Computed properties of Hf2TiFe3Co3Ga3 (Imm2)

Hf2TiFe3Co3Ga3 was modelled from HfFeCoGa (F-43m) by replacing 33.3% of the Hf by Ti in an ordered pattern.

The geometry is from r2SCAN (500 eV cutoff) under symmetry constraints. Values from the hybrid HSE06 and PBEsol follow a separate relaxation.

Computing times, on virtual CPUs of a shared AMD EPYC server
Method | k-points | One run
r2SCAN | 8×8×8 | 2.4 min on 2 CPUs
PBEsol | 8×8×8 | 3 min on 1 CPU
r2SCAN (second run) | 8×8×8 | 2.7 min on 1 CPU
HSE06 | 8×8×8 | 1.9 min on 16 CPUs
One run is the wall time to compute the 12-atom cell from scratch, at fixed geometry with those k-points, plus any analysis of its bands, orbitals and charges, which differs between methods.

The properties listed below are for a state with no moment on Co or Fe. The density of states is a broadened average over interpolated bands, and can be 20% or more from the value at the Fermi level itself.

Property | Method and value
Band gap (eV) | r2SCAN gives 0.06, HSE06 gives 0.96, PBEsol gives 0.00
Formation energy (eV/atom) | r2SCAN gives −0.295, HSE06 gives −0.148, PBEsol gives −0.467
Volume per atom (Å³) | r2SCAN gives 12.80, HSE06 gives 12.79, PBEsol gives 12.63
Bulk modulus (GPa) | r2SCAN gives 202, PBEsol gives 204
Density of states within 0.4 eV of E_F (states/eV per atom) | PBEsol gives 0.44
Shear modulus (GPa) | r2SCAN gives 125, PBEsol gives 113

The r2SCAN gap is so narrow that the bands may be crossed or inverted.

At 0 K, PBEsol finds no imaginary vibration at the zone centre. Its r2SCAN energy of mixing from HfFeCoGa and TiFeCoGa in the F-43m structure is +7 meV/atom.

The crystal is orthorhombic (Imm2). Its primitive cell in POSCAR format:
Hf2TiFe3Co3Ga3
1.0
0 -2.9453 2.9453
-5.8982 0 0
-2.9491 -2.9469 -5.8922
Fe Co Ga Ti Hf
3 3 3 1 2
Direct
0.5 0.7612 0
0.8371 0.4067 0.6743
0.1629 0.0809 0.3257
0.8365 0.9187 0.673
0.1635 0.5916 0.327
0.5 0.2407 0
0.6663 0.8337 0.3326
0 0.5002 0
0.3337 0.1663 0.6674
0 0.0001 0
0.3342 0.6658 0.6683
0.6658 0.3342 0.3317